Relaxed structures: PtPd9Ag2

One point defect at a time was put into PtPd9Ag2: Ag-on-Pd antisite (site 2 of 4); Ag-on-Pd antisite (site 4 of 4); Ag vacancy. The perfect cell has 24 atoms. Its lattice was held, and the atoms relaxed.

PtPd9Ag2 (P4/mmm), relaxed in r2SCAN:
{"group": "P4/mmm", "cell": {"a": 3.928, "c": 11.886}, "sites": [["Ag", "2h", 0.5, 0.5, 0.3323], ["Pd", "1a", 0, 0, 0], ["Pd", "2e", 0, 0.5, 0.5], ["Pd", "2g", 0, 0, 0.3326], ["Pd", "4i", 0, 0.5, 0.164], ["Pt", "1c", 0.5, 0.5, 0]]}

PtPd9Ag2 (P4/mmm), relaxed in PBEsol:
{"group": "P4/mmm", "cell": {"a": 3.9, "c": 11.745}, "sites": [["Ag", "2h", 0.5, 0.5, 0.3324], ["Pd", "1a", 0, 0, 0], ["Pd", "2e", 0, 0.5, 0.5], ["Pd", "2g", 0, 0, 0.3328], ["Pd", "4i", 0, 0.5, 0.1642], ["Pt", "1c", 0.5, 0.5, 0]]}

A neutral Ag-on-Pd antisite (site 2 of 4) in PtPd9Ag2 (P4/mmm), 24-atom cell, relaxed in r2SCAN (doubtful: the cell, or its vacuum, may be too small for this result):
{"group": "Fmmm", "cell": {"a": 7.857, "b": 7.857, "c": 23.771}, "sites": [["Ag", "4a", 0, 0, 0], ["Ag", "16m", 0, 0.2499, 0.0842], ["Pd", "4b", 0, 0, 0.5], ["Pd", "8d", 0.25, 0, 0.25], ["Pd", "8e", 0.25, 0.25, 0], ["Pd", "8i", 0, 0, 0.1679], ["Pd", "8i", 0, 0, 0.3311], ["Pd", "16j", 0.25, 0.25, 0.1683], ["Pd", "16n", 0.2477, 0, 0.4157], ["Pt", "8c", 0, 0.25, 0.25]]}

A neutral Ag-on-Pd antisite (site 2 of 4) in PtPd9Ag2 (P4/mmm), 24-atom cell, relaxed in PBEsol (doubtful: the cell, or its vacuum, may be too small for this result):
{"group": "Fmmm", "cell": {"a": 7.8, "b": 7.8, "c": 23.49}, "sites": [["Ag", "4a", 0, 0, 0], ["Ag", "16m", 0, 0.2497, 0.0841], ["Pd", "4b", 0, 0, 0.5], ["Pd", "8d", 0.25, 0, 0.25], ["Pd", "8e", 0.25, 0.25, 0], ["Pd", "8i", 0, 0, 0.1678], ["Pd", "8i", 0, 0, 0.3314], ["Pd", "16j", 0.25, 0.25, 0.1681], ["Pd", "16n", 0.2475, 0, 0.4158], ["Pt", "8c", 0, 0.25, 0.25]]}

A neutral Ag-on-Pd antisite (site 4 of 4) in PtPd9Ag2 (P4/mmm), 24-atom cell, relaxed in r2SCAN (doubtful: the cell, or its vacuum, may be too small for this result):
24
Lattice="-3.9284 3.9284 0 -3.9284 -3.9284 0 3.9284 0 11.8857" pbc="T T T"
Pd -5.893 0 1.945
Pd -1.964 0 1.945
Ag -3.928 -1.964 1.98
Pd -3.928 1.964 1.957
Ag -1.96 -1.964 3.962
Pd -3.928 0.015 3.967
Pd 0 -0.015 3.967
Ag -1.968 1.964 3.962
Pd -1.964 0 5.947
Pd 1.964 0 5.947
Pd 0 1.964 5.943
Pd 0 -1.964 5.962
Ag -1.962 -1.964 7.932
Pd -3.928 0 7.933
Pd 0 0 7.933
Ag -1.966 1.964 7.932
Pd 0 -1.964 9.933
Pd -1.964 0 9.934
Pd 1.964 0 9.934
Pd 0 1.964 9.898
Pd 0 0.005 11.873
Pt -1.95 1.964 11.869
Pt 1.95 1.964 11.869
Pd 0 3.924 11.873

A neutral Ag-on-Pd antisite (site 4 of 4) in PtPd9Ag2 (P4/mmm), 24-atom cell, relaxed in PBEsol (doubtful: the cell, or its vacuum, may be too small for this result):
24
Lattice="-3.9001 3.9001 0 -3.9001 -3.9001 0 3.9001 0 11.7452" pbc="T T T"
Pd -5.85 0 1.925
Pd -1.95 0 1.925
Pd -3.9 1.95 1.934
Ag -3.9 -1.95 1.958
Ag -1.947 -1.95 3.915
Pd -3.9 0.016 3.923
Pd 0 -0.016 3.923
Ag -1.953 1.95 3.915
Pd 0 -1.95 5.89
Pd -1.95 0 5.877
Pd 1.95 0 5.877
Pd 0 1.95 5.873
Ag -1.948 -1.95 7.838
Pd -3.9 0 7.837
Pd 0 0 7.837
Ag -1.952 1.95 7.838
Pd 0 -1.95 9.814
Pd -1.95 0 9.813
Pd 1.95 0 9.813
Pd 0 1.95 9.783
Pd 0 0.004 11.733
Pt -1.937 1.95 11.73
Pt 1.937 1.95 11.73
Pd 0 3.896 11.733

A neutral Ag vacancy in PtPd9Ag2 (P4/mmm), 24-atom cell, relaxed in r2SCAN (doubtful: the cell, or its vacuum, may be too small for this result):
{"group": "I4mm", "cell": {"a": 5.556, "c": 23.771}, "sites": [["Ag", "2a", 0, 0, 0.3331], ["Ag", "2a", 0, 0, 0.6663], ["Ag", "2a", 0, 0, 0.8318], ["Pd", "4b", 0, 0.5, 0.0019], ["Pd", "4b", 0, 0.5, 0.1661], ["Pd", "4b", 0, 0.5, 0.332], ["Pd", "8c", 0.2457, 0.2457, 0.247], ["Pd", "8c", 0.2462, 0.2462, 0.0848], ["Pd", "8c", 0.2499, 0.2499, 0.9182], ["Pt", "2a", 0, 0, 0.0012], ["Pt", "2a", 0, 0, 0.5014]]}

A neutral Ag vacancy in PtPd9Ag2 (P4/mmm), 24-atom cell, relaxed in PBEsol (doubtful: the cell, or its vacuum, may be too small for this result):
{"group": "I4mm", "cell": {"a": 5.516, "c": 23.49}, "sites": [["Ag", "2a", 0, 0, 0.333], ["Ag", "2a", 0, 0, 0.6663], ["Ag", "2a", 0, 0, 0.8318], ["Pd", "4b", 0, 0.5, 0.0018], ["Pd", "4b", 0, 0.5, 0.1662], ["Pd", "4b", 0, 0.5, 0.332], ["Pd", "8c", 0.2457, 0.2457, 0.2471], ["Pd", "8c", 0.2462, 0.2462, 0.0848], ["Pd", "8c", 0.25, 0.25, 0.9181], ["Pt", "2a", 0, 0, 0.0012], ["Pt", "2a", 0, 0, 0.5014]]}
